Relaxed structures: Sc2TiAlN

In Sc2TiAlN, every Ti atom was replaced by V, Zr or Hf. Each began in the structure of Sc2TiAlN, and the atoms and the lattice relaxed within its symmetry.

Sc2TiAlN (P4/mmm), relaxed in PBEsol (our DFT code):
{"group": "P4/mmm", "cell": {"a": 4.352, "c": 4.118}, "sites": [["Al", "1c", 0.5, 0.5, 0], ["N", "1b", 0, 0, 0.5], ["Sc", "2e", 0, 0.5, 0.5], ["Ti", "1a", 0, 0, 0]]}

Sc2TiAlN (P4/mmm), relaxed in LDA (Quantum ESPRESSO):
{"group": "P4/mmm", "cell": {"a": 4.309, "c": 4.083}, "sites": [["Al", "1c", 0.5, 0.5, 0], ["N", "1b", 0, 0, 0.5], ["Sc", "2e", 0, 0.5, 0.5], ["Ti", "1a", 0, 0, 0]]}

Sc2TiAlN (P4/mmm), relaxed in MS2 (VASP):
{"group": "P4/mmm", "cell": {"a": 4.398, "c": 4.139}, "sites": [["Al", "1c", 0.5, 0.5, 0], ["N", "1b", 0, 0, 0.5], ["Sc", "2e", 0, 0.5, 0.5], ["Ti", "1a", 0, 0, 0]]}

Sc2VAlN (P4/mmm), spin-polarized, relaxed in PBEsol (our DFT code):
{"group": "P4/mmm", "cell": {"a": 4.403, "c": 3.878}, "sites": [["Al", "1c", 0.5, 0.5, 0], ["N", "1b", 0, 0, 0.5], ["Sc", "2e", 0, 0.5, 0.5], ["V", "1a", 0, 0, 0]]}

Sc2VAlN (P4/mmm), spin-polarized, relaxed in LDA (Quantum ESPRESSO):
{"group": "P4/mmm", "cell": {"a": 4.352, "c": 3.849}, "sites": [["Al", "1c", 0.5, 0.5, 0], ["N", "1b", 0, 0, 0.5], ["Sc", "2e", 0, 0.5, 0.5], ["V", "1a", 0, 0, 0]]}

Sc2VAlN (P4/mmm), spin-polarized, relaxed in MS2 (VASP):
{"group": "P4/mmm", "cell": {"a": 4.464, "c": 3.908}, "sites": [["Al", "1c", 0.5, 0.5, 0], ["N", "1b", 0, 0, 0.5], ["Sc", "2e", 0, 0.5, 0.5], ["V", "1a", 0, 0, 0]]}

Sc2ZrAlN (P4/mmm), relaxed in PBEsol (our DFT code):
{"group": "P4/mmm", "cell": {"a": 4.349, "c": 4.439}, "sites": [["Al", "1c", 0.5, 0.5, 0], ["N", "1b", 0, 0, 0.5], ["Sc", "2e", 0, 0.5, 0.5], ["Zr", "1a", 0, 0, 0]]}

Sc2ZrAlN (P4/mmm), relaxed in LDA (Quantum ESPRESSO):
{"group": "P4/mmm", "cell": {"a": 4.309, "c": 4.403}, "sites": [["Al", "1c", 0.5, 0.5, 0], ["N", "1b", 0, 0, 0.5], ["Sc", "2e", 0, 0.5, 0.5], ["Zr", "1a", 0, 0, 0]]}

Sc2ZrAlN (P4/mmm), relaxed in MS2 (VASP):
{"group": "P4/mmm", "cell": {"a": 4.392, "c": 4.467}, "sites": [["Al", "1c", 0.5, 0.5, 0], ["N", "1b", 0, 0, 0.5], ["Sc", "2e", 0, 0.5, 0.5], ["Zr", "1a", 0, 0, 0]]}

Sc2HfAlN (P4/mmm), relaxed in PBEsol (our DFT code):
{"group": "P4/mmm", "cell": {"a": 4.356, "c": 4.365}, "sites": [["Al", "1c", 0.5, 0.5, 0], ["Hf", "1a", 0, 0, 0], ["N", "1b", 0, 0, 0.5], ["Sc", "2e", 0, 0.5, 0.5]]}

Sc2HfAlN (P4/mmm), relaxed in LDA (Quantum ESPRESSO):
{"group": "P4/mmm", "cell": {"a": 4.314, "c": 4.329}, "sites": [["Al", "1c", 0.5, 0.5, 0], ["Hf", "1a", 0, 0, 0], ["N", "1b", 0, 0, 0.5], ["Sc", "2e", 0, 0.5, 0.5]]}

Sc2HfAlN (P4/mmm), relaxed in MS2 (VASP):
{"group": "P4/mmm", "cell": {"a": 4.402, "c": 4.357}, "sites": [["Al", "1c", 0.5, 0.5, 0], ["Hf", "1a", 0, 0, 0], ["N", "1b", 0, 0, 0.5], ["Sc", "2e", 0, 0.5, 0.5]]}

Sc2HfAlN (P4/mmm), held on the lattice of Sc2TiAlN, relaxed in r2SCAN (our DFT code):
{"group": "P4/mmm", "cell": {"a": 4.386, "c": 4.144}, "sites": [["Al", "1c", 0.5, 0.5, 0], ["Hf", "1a", 0, 0, 0], ["N", "1b", 0, 0, 0.5], ["Sc", "2e", 0, 0.5, 0.5]]}

Sc2HfAlN (P4/mmm), held on the lattice of Sc2TiAlN, relaxed in PBEsol (our DFT code):
{"group": "P4/mmm", "cell": {"a": 4.352, "c": 4.118}, "sites": [["Al", "1c", 0.5, 0.5, 0], ["Hf", "1a", 0, 0, 0], ["N", "1b", 0, 0, 0.5], ["Sc", "2e", 0, 0.5, 0.5]]}

Sc2HfAlN (P4/mmm), held on the lattice of Sc2TiAlN, relaxed in LDA (Quantum ESPRESSO):
{"group": "P4/mmm", "cell": {"a": 4.309, "c": 4.082}, "sites": [["Al", "1c", 0.5, 0.5, 0], ["Hf", "1a", 0, 0, 0], ["N", "1b", 0, 0, 0.5], ["Sc", "2e", 0, 0.5, 0.5]]}

Sc2HfAlN (P4/mmm), held on the lattice of Sc2TiAlN, relaxed in MS2 (VASP):
{"group": "P4/mmm", "cell": {"a": 4.399, "c": 4.138}, "sites": [["Al", "1c", 0.5, 0.5, 0], ["Hf", "1a", 0, 0, 0], ["N", "1b", 0, 0, 0.5], ["Sc", "2e", 0, 0.5, 0.5]]}
